Computed properties of CuAu3Ag6 (C2)

CuAu3Ag6 was derived from Au2Ag3 (Immm) by replacing 25% of the Au by Cu in an ordered pattern.

Method
The geometry is from r2SCAN (VASP, 500 eV cutoff) under symmetry constraints. Values from PBEsol (VASP) and the machine-learned potential MACE-MPA-0 follow a separate relaxation.

Computing times, on virtual CPUs of a shared Intel Xeon server
Method | k-points | One run
r2SCAN (VASP) | 7×7×7 | 3.8 min on 16 CPUs
PBEsol (VASP) | 7×7×7 | 2.5 min on 4 CPUs
MACE-MPA-0 | n/a | under 1 s on 1 CPU
One run is the wall time to compute the 10-atom cell from scratch, at fixed geometry with those k-points, plus any analysis of its bands, orbitals and charges, which differs between methods.

The density of states is a broadened average over interpolated bands, and can be 20% or more from the value at the Fermi level itself. A review of the runs doubts the density of states, as the k-mesh, or the interpolation on it, may be too coarse.

Structure
data_CuAu3Ag6
_symmetry_space_group_name_H-M 'C2'
_symmetry_Int_Tables_number 5
_cell_length_a 5.01
_cell_length_b 14.339
_cell_length_c 5.001
_cell_angle_alpha 90
_cell_angle_beta 110.3
_cell_angle_gamma 90
loop_
_atom_site_label
_atom_site_fract_x
_atom_site_fract_y
_atom_site_fract_z
Ag1 0 0.9968 0
Ag2 0 0.4975 0.5
Ag3 0 0.7045 0.5
Ag4 0 0.1995 0
Ag5 0 0.8023 0
Ag6 0 0.3018 0.5
Cu1 0 0.9018 0.5
Au1 0 0.3989 0
Au2 0 0.6008 0
Au3 0 0.096 0.5

Properties
Formation energy (eV/atom): r2SCAN gives −0.026, PBEsol gives −0.017, MACE-MPA-0 gives −0.012
Volume per atom (Å³): r2SCAN gives 16.85, PBEsol gives 16.25, MACE-MPA-0 gives 17.47
Bulk modulus (GPa): MACE-MPA-0 gives 98
Density of states within 0.4 eV of E_F (states/eV per atom): r2SCAN gives 0.25, PBEsol gives 0.26

It has no band gap in r2SCAN. The force field EAM disagrees on the bulk modulus, giving 126 GPa.

Stability
At 0 K, MACE-MPA-0 finds no imaginary vibration in a supercell of 80 atoms.